Computed properties of AgLaH2 (P6/mmm)

This crystal was built from LiLaH2 (P-3m1; itself made from LaI by substitution) by replacing Li by Ag.

PBEsol: plane-wave DFT, gave the structure
PET-OMat-S: machine-learned potential, relaxed for itself
r2SCAN: meta-GGA DFT, relaxed for itself

Computing times, on virtual CPUs of a shared Intel Xeon (Granite Rapids) server
Method | k-points | One run
PBEsol | 13×13×6 | 17 s on 1 CPU
r2SCAN | 13×13×6 | 19 s on 1 CPU
PET-OMat-S | n/a | under 1 s on 1 CPU
One run is the wall time to compute the 4-atom cell from scratch, at fixed geometry with those k-points, plus any analysis of its bands, orbitals and charges, which differs between methods.

An atom moved by 1.7 Å as the cell relaxed, so its bonds may not be those that it was built with. The cell's proportions changed by 25% as it relaxed. A machine-learned potential finds that this structure, once disturbed, distorts and gains at least 282 meV per atom. The density of states is a broadened average over interpolated bands, and can be 20% or more from the value at the Fermi level itself.

The crystal is hexagonal (P6/mmm). Its primitive cell in JSON:
{"lattice_angstrom": [[3.9725, 0.0, 0.0], [-1.9863, 3.4403, 0.0], [0.0, 0.0, 5.9713]], "species": ["H", "H", "Ag", "La"], "fractional": [[0.6667, 0.3333, 0.0], [0.3333, 0.6667, 0.0], [0.0, 0.0, 0.5], [0.0, 0.0, 0.0]]}

At 0 K, PET-OMat-S finds it unstable, with imaginary vibration at the zone centre (down to 55i cm⁻¹).

Property | Method and value
Formation energy (eV/atom) | PBEsol gives 0.011, PET-OMat-S gives −0.082, r2SCAN gives −0.082
Volume per atom (Å³) | PBEsol gives 20.40, PET-OMat-S gives 22.11, r2SCAN gives 21.36
Density of states at E_F (states/eV per atom) | PBEsol gives 0.12, r2SCAN gives 0.11

It has no band gap in PBEsol, and the states at the Fermi level are mainly La d and Ag s.